Relaxed structures: La2NiO4

Shear strain was applied to La2NiO4 between [100] and [001]. The strain is the decrease of the right angle between them, in hundredths of a radian. Only the atoms relaxed in the strained cells.

La2NiO4 (I4/mmm), spin-polarized, not the ground state, unstable to distortion according to a learned potential, relaxed in r2SCAN (VASP):
{"group": "I4/mmm", "cell": {"a": 3.885, "c": 12.485}, "sites": [["La", "4e", 0, 0, 0.3638], ["Ni", "2a", 0, 0, 0], ["O", "4c", 0, 0.5, 0], ["O", "4e", 0, 0, 0.1773]]}

La2NiO4 (I4/mmm), spin-polarized, not the ground state, unstable to distortion according to a learned potential, relaxed in BEEF-vdW (VASP) (doubtful):
{"group": "I4/mmm", "cell": {"a": 3.871, "c": 12.859}, "sites": [["La", "4e", 0, 0, 0.363], ["Ni", "2a", 0, 0, 0], ["O", "4c", 0, 0.5, 0], ["O", "4e", 0, 0, 0.1812]]}

La2NiO4 (I4/mmm), +1.8% shear strain between [100] and [001], spin-polarized, not the ground state, relaxed in r2SCAN (VASP):
{"group": "C2/m", "cell": {"a": 13.009, "b": 3.885, "c": 3.885, "beta": 106.34}, "sites": [["La", "4i", 0.1362, 0.5, 0.635], ["Ni", "2a", 0, 0, 0], ["O", "2b", 0, 0.5, 0], ["O", "2c", 0, 0, 0.5], ["O", "4i", 0.1773, 0, 0.178]]}

La2NiO4 (I4/mmm), +1.8% shear strain between [100] and [001], spin-polarized, not the ground state, relaxed in PBEsol (VASP) (doubtful):
{"group": "C2/m", "cell": {"a": 13.282, "b": 3.754, "c": 3.755, "beta": 105.39}, "sites": [["La", "4i", 0.137, 0.5, 0.6346], ["Ni", "2a", 0, 0, 0], ["O", "2b", 0, 0.5, 0], ["O", "2c", 0, 0, 0.5], ["O", "4i", 0.1804, 0, 0.1841]]}

La2NiO4 (I4/mmm), +1.8% shear strain between [100] and [001], spin-polarized, not the ground state, relaxed in BEEF-vdW (VASP) (doubtful):
{"group": "C2/m", "cell": {"a": 13.368, "b": 3.87, "c": 3.87, "beta": 105.8}, "sites": [["La", "4i", 0.137, 0.5, 0.6346], ["Ni", "2a", 0, 0, 0], ["O", "2b", 0, 0.5, 0], ["O", "2c", 0, 0, 0.5], ["O", "4i", 0.1813, 0, 0.185]]}

La2NiO4 (I4/mmm), +3.6% shear strain between [100] and [001], spin-polarized, not the ground state, relaxed in r2SCAN (VASP):
{"group": "C2/m", "cell": {"a": 12.944, "b": 3.885, "c": 3.885, "beta": 105.39}, "sites": [["La", "4i", 0.1362, 0.5, 0.6341], ["Ni", "2a", 0, 0, 0], ["O", "2b", 0, 0.5, 0], ["O", "2c", 0, 0, 0.5], ["O", "4i", 0.1774, 0, 0.1784]]}

La2NiO4 (I4/mmm), +3.6% shear strain between [100] and [001], spin-polarized, not the ground state, relaxed in PBEsol (VASP) (doubtful):
{"group": "C2/m", "cell": {"a": 13.218, "b": 3.754, "c": 3.755, "beta": 104.43}, "sites": [["La", "4i", 0.137, 0.5, 0.6322], ["Ni", "2a", 0, 0, 0], ["O", "2b", 0, 0.5, 0], ["O", "2c", 0, 0, 0.5], ["O", "4i", 0.1805, 0, 0.1878]]}

La2NiO4 (I4/mmm), +3.6% shear strain between [100] and [001], spin-polarized, not the ground state, relaxed in BEEF-vdW (VASP) (doubtful):
{"group": "C2/m", "cell": {"a": 13.302, "b": 3.87, "c": 3.871, "beta": 104.84}, "sites": [["La", "4i", 0.137, 0.5, 0.6329], ["Ni", "2a", 0, 0, 0], ["O", "2b", 0, 0.5, 0], ["O", "2c", 0, 0, 0.5], ["O", "4i", 0.1813, 0, 0.1883]]}

La2NiO4 (I4/mmm), +5.4% shear strain between [100] and [001], spin-polarized, not the ground state, relaxed in r2SCAN (VASP):
{"group": "C2/m", "cell": {"a": 12.879, "b": 3.885, "c": 3.886, "beta": 104.44}, "sites": [["La", "4i", 0.1362, 0.5, 0.6329], ["Ni", "2a", 0, 0, 0], ["O", "2b", 0, 0.5, 0], ["O", "2c", 0, 0, 0.5], ["O", "4i", 0.1774, 0, 0.1791]]}

La2NiO4 (I4/mmm), +5.4% shear strain between [100] and [001], spin-polarized, not the ground state, relaxed in PBEsol (VASP) (doubtful):
{"group": "C2/m", "cell": {"a": 13.156, "b": 3.754, "c": 3.756, "beta": 103.47}, "sites": [["La", "4i", 0.137, 0.5, 0.6299], ["Ni", "2a", 0, 0, 0], ["O", "2b", 0, 0.5, 0], ["O", "2c", 0, 0, 0.5], ["O", "4i", 0.1806, 0, 0.1906]]}

La2NiO4 (I4/mmm), +5.4% shear strain between [100] and [001], spin-polarized, not the ground state, relaxed in BEEF-vdW (VASP) (doubtful):
{"group": "C2/m", "cell": {"a": 13.237, "b": 3.87, "c": 3.872, "beta": 103.89}, "sites": [["La", "4i", 0.137, 0.5, 0.6307], ["Ni", "2a", 0, 0, 0], ["O", "2b", 0, 0.5, 0], ["O", "2c", 0, 0, 0.5], ["O", "4i", 0.1814, 0, 0.1918]]}
